TaReSn2S8 (Pmm2)

This crystal was built from TaMoSn2S8 (Pmm2; itself made from MoS2 by substitution) by replacing Mo by Re.

Method
The geometry is from r2SCAN+D3(BJ) (VASP, 450 eV cutoff) under symmetry constraints. Single-point runs followed with LDA (Quantum ESPRESSO). Values from PBE+D3(BJ) (VASP) follow a separate relaxation.

Computing times, on virtual CPUs of a shared server
Method | k-points | One run
r2SCAN+D3(BJ) (VASP) | 9×3×5 | not given
r2SCAN+D3(BJ) (GPAW) | 9×3×5 | 5.7 min on 8 CPUs
PBE+D3(BJ) (VASP) | 9×3×5 | not given
LDA (Quantum ESPRESSO) | 9×3×5 | not given
r2SCAN+rVV10 (VASP) | 9×3×5 | not given
One run is the wall time to compute the 12-atom cell from scratch, at fixed geometry with those k-points, plus any analysis of its bands, orbitals and charges, which differs between methods.

The density of states is a broadened average over interpolated bands, and can be 20% or more from the value at the Fermi level itself. The formation energy's elemental references include the S8 molecule.

Structure
The crystal is orthorhombic (Pmm2). Its primitive cell in JSON:
{"lattice_angstrom": [[0.0, 3.3867, 0.0], [0.0, 0.0, 11.9825], [6.1835, 0.0, 0.0]], "species": ["S", "S", "S", "S", "S", "S", "S", "S", "Re", "Sn", "Sn", "Ta"], "fractional": [[0.5, 0.3775, 0.8046], [0.0, 0.1293, 0.6889], [0.5, 0.6225, 0.8046], [0.0, 0.8707, 0.6889], [0.0, 0.3705, 0.3684], [0.5, 0.1318, 0.14], [0.0, 0.6295, 0.3684], [0.5, 0.8682, 0.14], [0.0, 0.5, 0.6614], [0.0, 0.0, 0.3323], [0.5, 0.5, 0.1683], [0.5, 0.0, 0.8343]]}

Properties
Property | Method and value
Formation energy (eV/atom) | r2SCAN+D3(BJ) gives −0.493, PBE+D3(BJ) gives −0.467
Volume per atom (Å³) | r2SCAN+D3(BJ) gives 20.91, PBE+D3(BJ) gives 20.40
Density of states within 0.4 eV of E_F (states/eV per atom) | r2SCAN+D3(BJ) gives 0.26, PBE+D3(BJ) gives 0.33, LDA gives 0.34

It has no band gap in r2SCAN+D3(BJ), and the states at the Fermi level are mainly Ta d, S p and Re d.